Relaxed structures: MnZnF4

One point defect at a time was put into MnZnF4: F vacancy (next to 2 Mn and 1 Zn); Mn vacancy. The perfect cell has 24 atoms. Its lattice was held, and the atoms relaxed.

A neutral F vacancy (next to 2 Mn and 1 Zn) in MnZnF4 (Cmmm), 24-atom cell, spin-polarized, relaxed in PBE (VASP):
{"group": "Imm2", "cell": {"a": 6.919, "b": 13.024, "c": 6.872}, "sites": [["F", "2a", 0, 0, 0.3497], ["F", "2b", 0, 0.5, 0.2995], ["F", "2b", 0, 0.5, 0.703], ["F", "4d", 0, 0.2425, 0.3089], ["F", "4d", 0, 0.2493, 0.703], ["F", "8e", 0.1902, 0.3728, 0.0124], ["F", "8e", 0.1911, 0.1214, 0.9831], ["Mn", "4d", 0, 0.1213, 0.5246], ["Mn", "4d", 0, 0.3745, 0.4984], ["Zn", "2a", 0, 0, 0.8739], ["Zn", "2b", 0, 0.5, 0.9997], ["Zn", "4d", 0, 0.2449, 0.0103]]}

A neutral Mn vacancy in MnZnF4 (Cmmm), 24-atom cell, spin-polarized, relaxed in PBE (VASP):
{"group": "Immm", "cell": {"a": 6.872, "b": 6.919, "c": 13.024}, "sites": [["F", "4g", 0, 0.1811, 0], ["F", "4h", 0, 0.1902, 0.5], ["F", "8l", 0, 0.1886, 0.2469], ["F", "8m", 0.1792, 0.5, 0.3622], ["F", "8m", 0.1972, 0.5, 0.1477], ["Mn", "2b", 0, 0.5, 0.5], ["Mn", "4j", 0, 0.5, 0.2445], ["Zn", "4i", 0, 0, 0.12], ["Zn", "4i", 0, 0, 0.3717]]}
